Crystal record: Ag4PF (R-3m)

Ag4PF was modelled from Ag4NF (R-3m; itself made from Na2O by substitution) by replacing N by P.

How was it computed?
r2SCAN: meta-GGA DFT (VASP), gave the structure
PBEsol: plane-wave DFT (Quantum ESPRESSO), relaxed for itself

Computing times, on virtual CPUs of a shared server
Method | k-points | One run
r2SCAN (VASP) | 10×10×10 | not given
PBEsol (Quantum ESPRESSO) | 10×10×10 | 3 min on 8 CPUs
One run is the wall time to compute the 6-atom cell from scratch, at fixed geometry with those k-points, plus any analysis of its bands, orbitals and charges, which differs between methods.

A machine-learned potential finds that this structure, once disturbed, distorts and gains at least 115 meV per atom. The density of states is a broadened average over interpolated bands, and can be 20% or more from the value at the Fermi level itself. The formation energy's elemental references include orthorhombic P.

Where are the atoms?
The crystal is trigonal (R-3m). Its primitive cell in POSCAR format:
Ag4PF
1.0
2.2159 3.838 0
-2.2159 3.838 0
0 -2.5587 6.2595
P F Ag
1 1 4
Direct
0.5 0.5 0.5
0 0 0
0.3675 0.3675 0.1026
0.1364 0.1364 0.4091
0.8636 0.8636 0.5909
0.6325 0.6325 0.8974

What does the calculation predict?
Method | Formation energy (eV/atom) | Volume per atom (Å³) | Density of states at E_F (states/eV per atom)
r2SCAN | −0.214 | 17.74 | 0.19
PBEsol | −0.115 | 17.13 | 0.23

It has no band gap in r2SCAN, and the states at the Fermi level are mainly Ag d, P p and Ag s. The machine-learned potential PET-MAD-S 1.6 has no result, as it relaxes the crystal to another structure.